Relaxed structures: Zr2Ni

In Zr2Ni, every Zr atom was replaced by Ti, Hf or Ta. Each began in the structure of Zr2Ni, and the atoms and the lattice relaxed within its symmetry.

Hf2Ni (I4/mcm), relaxed in LDA (SIESTA):
{"group": "I4/mcm", "cell": {"a": 6.267, "c": 5.055}, "sites": [["Hf", "8h", 0.1632, 0.3368, 0.5], ["Ni", "4a", 0, 0, 0.25]]}

Ti2Ni (I4/mcm), held on the lattice of Zr2Ni, relaxed in r2SCAN (VASP):
{"group": "I4/mcm", "cell": {"a": 6.469, "c": 5.245}, "sites": [["Ni", "4a", 0, 0, 0.25], ["Ti", "8h", 0.1689, 0.3311, 0.5]]}

Ti2Ni (I4/mcm), held on the lattice of Zr2Ni, relaxed in PBEsol (VASP):
{"group": "I4/mcm", "cell": {"a": 6.421, "c": 5.15}, "sites": [["Ni", "4a", 0, 0, 0.25], ["Ti", "8h", 0.1661, 0.3339, 0.5]]}

Ti2Ni (I4/mcm), held on the lattice of Zr2Ni, relaxed in LDA (SIESTA):
{"group": "I4/mcm", "cell": {"a": 6.361, "c": 5.09}, "sites": [["Ni", "4a", 0, 0, 0.25], ["Ti", "8h", 0.1662, 0.3338, 0.5]]}
